Crystal record: In2BSb3 (P3m1)

In2BSb3 was derived from In2GaP3 (P3m1; itself made from InP by substitution) by replacing P by Sb, then replacing Ga by B.

How was it computed?
Structure relaxed by r2SCAN in our DFT code. Relaxed separately: PBEsol (our DFT code) and the machine-learned potential PET-MAD-S 1.6+D3(BJ).

Computing times, on virtual CPUs of a shared AMD EPYC server
Method | k-points | One run
r2SCAN (our DFT code) | 6×6×1 | 49 s on 1 CPU
r2SCAN (VASP) | 6×6×1 | not given
PBEsol (our DFT code) | 6×6×1 | 26 s on 1 CPU
r2SCAN+SOC (our DFT code) | 6×6×1 | 87 s on 2 CPUs
HSE12 (our DFT code) | 4×4×1 | 79 s on 2 CPUs
HSE06 (VASP) | 4×4×1 | not given
PET-MAD-S 1.6+D3(BJ) | n/a | under 1 s on 1 CPU
One run is the wall time to compute the 12-atom cell from scratch, at fixed geometry with those k-points, plus any analysis of its bands, orbitals and charges, which differs between methods. Semilocal runs correct the energies, forces and stresses of HSE12 (our DFT code) and HSE06 (VASP) for a coarse k-mesh, and a single run's time leaves them out.

The hardness isn't simulated, but is estimated as 0.151 times the shear modulus, by Teter's empirical rule. In tests on known covalent crystals, that was typically within 20% of the measured hardness, and at times 50% off. It leaves out the hardening of real samples by alloying, dopants and other defects.

Where are the atoms?
The crystal is trigonal (P3m1). Its primitive cell in extended XYZ format, in Å:
12
Lattice="4.3389 0 0 -2.1694 3.7576 0 0 0 21.673" pbc="T T T"
Sb 0 0 2.499
Sb 0 2.505 6.462
Sb 2.169 1.253 9.399
Sb 0 0 13.33
Sb 0 2.505 17.269
Sb 2.169 1.253 21.239
B 0 0 0.224
B 2.169 1.253 7.122
In 0 2.505 3.646
In 0 0 10.537
In 0 2.505 14.474
In 2.169 1.253 18.42

What does the calculation predict?
Property | r2SCAN | PBEsol | PET-MAD-S 1.6+D3(BJ)
Formation energy (eV/atom) | 0.214 | 0.333 | 0.222
Volume per atom (Å³) | 29.45 | 28.79 | 28.54
Bulk modulus (GPa) | n/a | 50 | 51
Vickers hardness estimate (GPa) | n/a | 3.1 | 3.5
Shear modulus (GPa) | n/a | 21 | 23

It has no band gap in r2SCAN.

What is known of its stability?
At 0 K, r2SCAN finds no imaginary vibration at the zone centre. In r2SCAN it is unstable against its elements.